Computed properties of In4B2P3Sb2As (Cm)

This crystal was modelled from In4Ga2P3Sb3 (Cm; itself made from InSb by substitution) by replacing 33.3% of the Sb by As in an ordered pattern, then replacing Ga by B.

Structure relaxed by PBEsol in the program VASP. Relaxed separately: the machine-learned potential PET-OMAD-S.

Computing times, on virtual CPUs of a shared server
Method | k-points | One run
PBEsol (VASP) | 8×8×3 | 3 min on 6 CPUs
SCAN (VASP) | 8×8×3 | 5.5 min on 12 CPUs
PET-OMAD-S | n/a | under 1 s on 1 CPU
One run is the wall time to compute the 12-atom cell from scratch, at fixed geometry with those k-points, plus any analysis of its bands, orbitals and charges, which differs between methods.

An atom moved by 0.8 Å as the cell relaxed, so its bonds may not be those that it was built with. The cell's proportions changed by 48% as it relaxed. A machine-learned potential finds that this structure, once disturbed, distorts and gains at least 20 meV per atom. The density of states is a broadened average over interpolated bands, and can be 20% or more from the value at the Fermi level itself. The formation energy's elemental references include orthorhombic P.

data_In4B2P3Sb2As
_symmetry_space_group_name_H-M 'Cm'
_symmetry_Int_Tables_number 8
_cell_length_a 11.69
_cell_length_b 3.362
_cell_length_c 13.596
_cell_angle_alpha 90
_cell_angle_beta 109.62
_cell_angle_gamma 90
loop_
_atom_site_label
_atom_site_fract_x
_atom_site_fract_y
_atom_site_fract_z
P1 0.8385 0 0.3612
P2 0.8641 0 0.77
P3 0.1423 0 0.4402
B1 0.9934 0 0.4745
B2 0.6796 0 0.3789
In1 0.9505 0 0.9823
In2 0.3033 0 0.621
In3 0.3182 0 0.2085
In4 0.6416 0 0.7732
As1 0.497 0 0.566
Sb1 0.5628 0 0.1987
Sb2 0.2088 0 0.9755

At 0 K, PET-OMAD-S finds a vibration that is very soft or unstable. In PBEsol it is unstable against its elements.

Formation energy (eV/atom): PBEsol gives 0.063, PET-OMAD-S gives 0.065
Volume per atom (Å³): PBEsol gives 20.97, PET-OMAD-S gives 20.97
Density of states within 0.4 eV of E_F (states/eV per atom): PBEsol gives 0.29

It has no band gap in PBEsol.